Relaxed structures: YCuSnSe2S

Biaxial strain was applied to YCuSnSe2S in the (100) plane. Positive strain is tensile. Indices refer to the conventional cell of the ordered crystal (Cc). The atoms and the rest of the lattice relaxed, so that the only stress is the imposed one.

YCuSnSe2S (Cc), relaxed in r2SCAN:
{"group": "Cc", "cell": {"a": 4.099, "b": 13.187, "c": 10.633, "beta": 90.05}, "sites": [["Cu", "4a", 0.46, 0.0307, 0.7506], ["S", "4a", 0.01, 0.371, 0.4287], ["Se", "4a", 0.0085, 0.3599, 0.0653], ["Se", "4a", 0.487, 0.418, 0.7487], ["Sn", "4a", 0.3476, 0.2636, 0.259], ["Y", "4a", 0.0081, 0.0028, 0.9978]]}

YCuSnSe2S (Cc), relaxed in r2SCAN+rVV10:
{"group": "Cc", "cell": {"a": 4.058, "b": 13.063, "c": 10.559, "beta": 90.03}, "sites": [["Cu", "4a", 0.459, 0.0324, 0.7504], ["S", "4a", 0.0068, 0.3686, 0.4297], ["Se", "4a", 0.0053, 0.3572, 0.0643], ["Se", "4a", 0.4839, 0.4179, 0.7486], ["Sn", "4a", 0.361, 0.2628, 0.2592], ["Y", "4a", 0.0052, 0.0025, 0.9978]]}

YCuSnSe2S (Cc), -1.2% biaxial strain in the (100) plane, relaxed in r2SCAN:
{"group": "Cc", "cell": {"a": 4.126, "b": 13.031, "c": 10.506, "beta": 90.07}, "sites": [["Cu", "4a", 0.4541, 0.0314, 0.7504], ["S", "4a", 0.0108, 0.3698, 0.4301], ["Se", "4a", 0.0096, 0.3588, 0.0637], ["Se", "4a", 0.4852, 0.4172, 0.7487], ["Sn", "4a", 0.3528, 0.2631, 0.2593], ["Y", "4a", 0.0086, 0.0028, 0.9977]]}

YCuSnSe2S (Cc), -1.2% biaxial strain in the (100) plane, relaxed in PBEsol:
{"group": "Cc", "cell": {"a": 3.973, "b": 12.867, "c": 10.285, "beta": 90.02}, "sites": [["Cu", "4a", 0.4627, 0.0315, 0.7496], ["S", "4a", 0.4898, 0.1337, 0.9304], ["Se", "4a", 0.4766, 0.4145, 0.747], ["Se", "4a", 0.4885, 0.1485, 0.564], ["Sn", "4a", 0.4144, 0.2645, 0.2622], ["Y", "4a", 0.4891, 0.4993, 0.497]]}

YCuSnSe2S (Cc), -1.2% biaxial strain in the (100) plane, relaxed in r2SCAN+rVV10:
{"group": "Cc", "cell": {"a": 4.087, "b": 12.906, "c": 10.432, "beta": 90.04}, "sites": [["Cu", "4a", 0.4545, 0.0325, 0.7503], ["S", "4a", 0.0074, 0.3675, 0.431], ["Se", "4a", 0.0061, 0.3563, 0.0628], ["Se", "4a", 0.4821, 0.4169, 0.7487], ["Sn", "4a", 0.3657, 0.2625, 0.2594], ["Y", "4a", 0.0053, 0.0027, 0.9978]]}

YCuSnSe2S (Cc), +1.2% biaxial strain in the (100) plane, relaxed in r2SCAN:
{"group": "Cc", "cell": {"a": 4.076, "b": 13.347, "c": 10.761, "beta": 90.03}, "sites": [["Cu", "4a", 0.4647, 0.0299, 0.7506], ["S", "4a", 0.0096, 0.3726, 0.4272], ["Se", "4a", 0.0078, 0.3611, 0.0671], ["Se", "4a", 0.489, 0.4185, 0.7484], ["Sn", "4a", 0.342, 0.2642, 0.259], ["Y", "4a", 0.0081, 0.0025, 0.9977]]}

YCuSnSe2S (Cc), +1.2% biaxial strain in the (100) plane, relaxed in PBEsol:
{"group": "Cc", "cell": {"a": 3.931, "b": 13.18, "c": 10.535, "beta": 90.03}, "sites": [["Cu", "4a", 0.0334, 0.4681, 0.75], ["S", "4a", 0.0082, 0.3686, 0.9279], ["Se", "4a", 0.0106, 0.3542, 0.5669], ["Se", "4a", 0.0193, 0.0836, 0.7474], ["Sn", "4a", 0.0991, 0.2342, 0.2605], ["Y", "4a", 0.0083, 0.0011, 0.4973]]}

YCuSnSe2S (Cc), +1.2% biaxial strain in the (100) plane, relaxed in r2SCAN+rVV10:
{"group": "Cc", "cell": {"a": 4.034, "b": 13.22, "c": 10.685, "beta": 90.02}, "sites": [["Cu", "4a", 0.4633, 0.032, 0.7504], ["S", "4a", 0.0065, 0.37, 0.4284], ["Se", "4a", 0.0047, 0.3583, 0.0659], ["Se", "4a", 0.4859, 0.4186, 0.7484], ["Sn", "4a", 0.3555, 0.2633, 0.2592], ["Y", "4a", 0.0052, 0.0023, 0.9977]]}

YCuSnSe2S (Cc), +2.4% biaxial strain in the (100) plane, relaxed in r2SCAN:
{"group": "Cc", "cell": {"a": 4.056, "b": 13.506, "c": 10.889, "beta": 90.0}, "sites": [["Cu", "4a", 0.4694, 0.0288, 0.7508], ["S", "4a", 0.0093, 0.3742, 0.4257], ["Se", "4a", 0.0072, 0.3626, 0.0688], ["Se", "4a", 0.491, 0.4188, 0.7484], ["Sn", "4a", 0.3361, 0.2651, 0.2585], ["Y", "4a", 0.008, 0.0025, 0.9977]]}

YCuSnSe2S (Cc), +2.4% biaxial strain in the (100) plane, relaxed in PBEsol:
{"group": "Cc", "cell": {"a": 3.915, "b": 13.336, "c": 10.66, "beta": 90.08}, "sites": [["Cu", "4a", 0.0308, 0.4685, 0.7502], ["S", "4a", 0.007, 0.3702, 0.9266], ["Se", "4a", 0.0103, 0.3559, 0.5686], ["Se", "4a", 0.0168, 0.083, 0.7476], ["Sn", "4a", 0.1071, 0.2333, 0.2597], ["Y", "4a", 0.007, 0.0012, 0.4974]]}

YCuSnSe2S (Cc), +2.4% biaxial strain in the (100) plane, relaxed in r2SCAN+rVV10:
{"group": "Cc", "cell": {"a": 4.014, "b": 13.377, "c": 10.812, "beta": 90.0}, "sites": [["Cu", "4a", 0.033, 0.4686, 0.7506], ["S", "4a", 0.4936, 0.1286, 0.427], ["Se", "4a", 0.0121, 0.0809, 0.7483], ["Se", "4a", 0.4956, 0.1404, 0.0675], ["Sn", "4a", 0.15, 0.236, 0.2588], ["Y", "4a", 0.4946, 0.4977, 0.9978]]}

YCuSnSe2S (Cc), +2.4% biaxial strain in the (100) plane, other dimensions held, relaxed in r2SCAN:
{"group": "Cc", "cell": {"a": 4.098, "b": 13.506, "c": 10.889, "beta": 90.05}, "sites": [["Cu", "4a", 0.4684, 0.0278, 0.7509], ["S", "4a", 0.0111, 0.3751, 0.4257], ["Se", "4a", 0.0093, 0.3638, 0.0688], ["Se", "4a", 0.4918, 0.4186, 0.7484], ["Sn", "4a", 0.3308, 0.2654, 0.2586], ["Y", "4a", 0.0097, 0.0026, 0.9977]]}

YCuSnSe2S (Cc), +2.4% biaxial strain in the (100) plane, other dimensions held, relaxed in PBEsol:
{"group": "Cc", "cell": {"a": 3.95, "b": 13.336, "c": 10.66, "beta": 90.0}, "sites": [["Cu", "4a", 0.4685, 0.0307, 0.7503], ["S", "4a", 0.4962, 0.1291, 0.9266], ["Se", "4a", 0.4844, 0.4171, 0.7477], ["Se", "4a", 0.4932, 0.1429, 0.5683], ["Sn", "4a", 0.3825, 0.2664, 0.2599], ["Y", "4a", 0.4963, 0.4986, 0.4973]]}

YCuSnSe2S (Cc), +2.4% biaxial strain in the (100) plane, other dimensions held, relaxed in r2SCAN+rVV10:
{"group": "Cc", "cell": {"a": 4.059, "b": 13.377, "c": 10.812, "beta": 90.03}, "sites": [["Cu", "4a", 0.4661, 0.0304, 0.7507], ["S", "4a", 0.0085, 0.3724, 0.427], ["Se", "4a", 0.0067, 0.3609, 0.0674], ["Se", "4a", 0.4888, 0.4189, 0.7484], ["Sn", "4a", 0.3436, 0.2642, 0.2588], ["Y", "4a", 0.0073, 0.0025, 0.9977]]}
